Na2SrCdSb2 (Pmc21)

This crystal was built from K2SrCdSb2 (Pmc21) by replacing K by Na.

How was it computed?
We optimised the atoms and lattice with plane-wave PBEsol in our DFT code, keeping the symmetry. We then ran the hybrid HSE06+D3(BJ) (VASP) on the result. For comparison we relaxed it with the machine-learned potential PET-MAD-S 1.6.

Computing times, on virtual CPUs of a shared Intel Xeon (Granite Rapids) server
Method | k-points | One run
PBEsol (our DFT code) | 5×3×3 | 45 s on 1 CPU
r2SCAN (our DFT code) | 5×3×3 | 82 s on 1 CPU
HSE06+D3(BJ) (VASP) | 3×2×2 | not given
PET-MAD-S 1.6 | n/a | under 1 s on 1 CPU
One run is the wall time to compute the 12-atom cell from scratch, at fixed geometry with those k-points, plus any analysis of its bands, orbitals and charges, which differs between methods.

Where are the atoms?
The crystal is orthorhombic (Pmc21). Its primitive cell in POSCAR format:
Na2SrCdSb2
1.0
4.7466 0 0
0 9.0804 0
0 0 8.0027
Na Sr Cd Sb
4 2 2 4
Direct
0.5 0.5795 0.0324
0 0.6667 0.3568
0.5 0.4205 0.5324
0 0.3333 0.8568
0 0.0572 0.4899
0 0.9428 0.9899
0.5 0.1866 0.147
0.5 0.8134 0.647
0 0.3438 0.2433
0.5 0.8767 0.2761
0 0.6562 0.7433
0.5 0.1233 0.7761

What does the calculation predict?
Method | Band gap (eV) | Formation energy (eV/atom) | Volume per atom (Å³) | Bulk modulus (GPa)
PBEsol | 0.20 | −0.619 | 28.74 | 31
HSE06+D3(BJ) | 0.89 | n/a | n/a | n/a
PET-MAD-S 1.6 | n/a | −0.778 | 29.38 | 30

The PBEsol gap is so narrow that the bands may be crossed or inverted.

What has been measured?
The measured lattice constant a is 4.7724 Å at 170 K (Saparov et al., 2022), while PBEsol gives 4.747 Å. The measured lattice constant c is 8.047 Å at 170 K (Saparov et al., 2022), while PBEsol gives 8.003 Å. The measured lattice constant b is 9.0514 Å at 170 K (Saparov et al., 2022), while PBEsol gives 9.080 Å. The measured volume per atom is 28.97 Å³ at 170 K (Saparov et al., 2022), while PBEsol gives 28.74 Å³.

What is known of its stability?
At 0 K, PBEsol finds no imaginary vibration at the zone centre.